Relaxed structures: CuMoO4

Films of CuMoO4 were cut with (100) or (110) faces. Each has the bulk's composition, and bare surfaces. Indices refer to the conventional cell of the ordered crystal (Cmcm). The in-plane lattice was held at the bulk's, and all atoms relaxed.

CuMoO4 (Cmcm), spin-polarized, relaxed in r2SCAN+rVV10:
{"group": "Cmcm", "cell": {"a": 5.623, "b": 9.108, "c": 5.856}, "sites": [["Cu", "4a", 0, 0, 0], ["Mo", "4c", 0, 0.3626, 0.75], ["O", "8f", 0, 0.2521, 0.5133], ["O", "8g", 0.2336, 0.0186, 0.25]]}

The (100) surface of CuMoO4 (Cmcm), 8.4 Å film, spin-polarized, relaxed in r2SCAN:
36
Lattice="5.8856 0 0 0 9.2385 0 0 0 21.211" pbc="T T F"
O 4.414 4.513 6.685
O 1.471 4.726 6.685
O 0.044 1.201 7.064
O 2.898 1.201 7.064
O 2.987 8.037 7.064
O 5.841 8.037 7.064
Mo 4.414 0.223 7.449
Mo 1.471 9.016 7.449
Cu 0 4.619 7.765
Cu 2.943 4.619 7.765
O 1.471 4.264 9.122
O 4.414 4.974 9.122
O 4.414 0.151 9.194
O 1.471 9.088 9.194
Cu 0 0 10.605
Cu 2.943 0 10.605
O 0.09 2.148 10.605
O 2.853 2.148 10.605
Mo 1.471 3.192 10.605
Mo 4.414 6.046 10.605
O 3.033 7.091 10.605
O 5.795 7.091 10.605
O 4.414 0.151 12.017
O 1.471 9.088 12.017
O 1.471 4.264 12.089
O 4.414 4.974 12.089
Cu 0 4.619 13.446
Cu 2.943 4.619 13.446
Mo 4.414 0.223 13.762
Mo 1.471 9.016 13.762
O 0.044 1.201 14.147
O 2.898 1.201 14.147
O 2.987 8.037 14.147
O 5.841 8.037 14.147
O 4.414 4.513 14.526
O 1.471 4.726 14.526

The (100) surface of CuMoO4 (Cmcm), 8.4 Å film, spin-polarized, relaxed in PBEsol:
36
Lattice="5.8684 0 0 0 9.2385 0 0 0 21.211" pbc="T T F"
O 4.401 4.548 6.703
O 1.467 4.691 6.703
O 0.045 1.199 7.07
O 2.889 1.199 7.07
O 2.979 8.04 7.07
O 5.823 8.04 7.07
Mo 4.401 0.205 7.46
Mo 1.467 9.033 7.46
Cu 0 4.619 7.786
Cu 2.934 4.619 7.786
O 1.467 4.272 9.121
O 4.401 4.966 9.121
O 4.401 0.14 9.211
O 1.467 9.098 9.211
Cu 0 0 10.605
Cu 2.934 0 10.605
O 0.087 2.147 10.605
O 2.847 2.147 10.605
Mo 1.467 3.193 10.605
Mo 4.401 6.045 10.605
O 3.021 7.092 10.605
O 5.781 7.092 10.605
O 4.401 0.14 12
O 1.467 9.098 12
O 1.467 4.272 12.09
O 4.401 4.966 12.09
Cu 0 4.619 13.425
Cu 2.934 4.619 13.425
Mo 4.401 0.205 13.751
Mo 1.467 9.033 13.751
O 0.045 1.199 14.141
O 2.889 1.199 14.141
O 2.979 8.04 14.141
O 5.823 8.04 14.141
O 4.401 4.548 14.508
O 1.467 4.691 14.508

The (100) surface of CuMoO4 (Cmcm), 8.4 Å film, spin-polarized, relaxed in r2SCAN+rVV10:
36
Lattice="5.8572 0 0 0 9.1083 0 0 0 21.211" pbc="T T F"
O 4.393 4.46 6.673
O 1.464 4.648 6.673
O 0.049 1.205 7.076
O 2.88 1.205 7.076
O 2.978 7.903 7.076
O 5.808 7.903 7.076
Mo 4.393 0.216 7.461
Mo 1.464 8.892 7.461
Cu 0 4.554 7.759
Cu 2.929 4.554 7.759
O 1.464 4.245 9.12
O 4.393 4.863 9.12
O 4.393 0.147 9.206
O 1.464 8.961 9.206
Cu 0 0 10.605
Cu 2.929 0 10.605
O 0.081 2.137 10.605
O 2.848 2.137 10.605
Mo 1.464 3.177 10.605
Mo 4.393 5.932 10.605
O 3.009 6.971 10.605
O 5.777 6.971 10.605
O 4.393 0.147 12.005
O 1.464 8.961 12.005
O 1.464 4.245 12.091
O 4.393 4.863 12.091
Cu 0 4.554 13.452
Cu 2.929 4.554 13.452
Mo 4.393 0.216 13.75
Mo 1.464 8.892 13.75
O 0.049 1.205 14.135
O 2.88 1.205 14.135
O 2.978 7.903 14.135
O 5.808 7.903 14.135
O 4.393 4.46 14.538
O 1.464 4.648 14.538

The (110) surface of CuMoO4 (Cmcm), 9.6 Å film, spin-polarized, relaxed in r2SCAN:
24
Lattice="5.8856 0 0 0 5.4097 0 0 0 21.2684" pbc="T T F"
Mo 4.414 0.52 6.623
O 4.414 4.209 6.853
O 2.978 1.375 7.134
O 5.851 1.375 7.134
O 1.471 3.528 7.386
Cu 0.039 2.953 8.253
Cu 2.904 2.953 8.253
O 4.414 2.332 9.295
O 0.059 4.516 9.387
O 2.884 4.516 9.387
O 1.471 1.552 9.72
Mo 1.471 5.269 10.114
Mo 4.414 2.214 11.155
O 4.414 0.522 11.549
O 3.002 2.967 11.882
O 5.827 2.967 11.882
O 1.471 5.152 11.973
Cu 2.982 4.531 13.015
Cu 5.847 4.531 13.015
O 4.414 3.956 13.883
O 0.035 0.698 14.135
O 2.908 0.698 14.135
O 1.471 3.274 14.416
Mo 1.471 1.553 14.646

The (110) surface of CuMoO4 (Cmcm), 9.6 Å film, spin-polarized, relaxed in PBEsol:
24
Lattice="5.8684 0 0 0 5.4043 0 0 0 21.2684" pbc="T T F"
Mo 4.401 0.558 6.6
O 4.401 4.248 6.839
O 2.963 1.403 7.121
O 5.84 1.403 7.121
O 1.467 3.532 7.383
Cu 0.039 2.952 8.258
Cu 2.895 2.952 8.258
O 4.401 2.328 9.281
O 0.059 4.507 9.389
O 2.875 4.507 9.389
O 1.467 1.552 9.72
Mo 1.467 5.263 10.126
Mo 4.401 2.213 11.143
O 4.401 0.52 11.549
O 2.993 2.968 11.879
O 5.81 2.968 11.879
O 1.467 5.148 11.988
Cu 2.973 4.524 13.011
Cu 5.829 4.524 13.011
O 4.401 3.944 13.885
O 0.029 0.669 14.147
O 2.905 0.669 14.147
O 1.467 3.228 14.43
Mo 1.467 1.514 14.668

The (110) surface of CuMoO4 (Cmcm), 9.6 Å film, spin-polarized, relaxed in r2SCAN+rVV10:
24
Lattice="5.8572 0 0 0 5.352 0 0 0 21.2684" pbc="T T F"
Mo 4.393 0.473 6.653
O 4.393 4.102 6.876
O 2.953 1.326 7.154
O 5.833 1.326 7.154
O 1.464 3.5 7.385
Cu 0.04 2.912 8.258
Cu 2.889 2.912 8.258
O 4.393 2.281 9.301
O 0.048 4.477 9.391
O 2.88 4.477 9.391
O 1.464 1.57 9.716
Mo 1.464 5.228 10.112
Mo 4.393 2.176 11.157
O 4.393 0.482 11.553
O 2.977 2.927 11.878
O 5.809 2.927 11.878
O 1.464 5.123 11.967
Cu 2.969 4.491 13.01
Cu 5.817 4.491 13.01
O 4.393 3.903 13.883
O 0.024 0.726 14.115
O 2.905 0.726 14.115
O 1.464 3.302 14.392
Mo 1.464 1.578 14.615
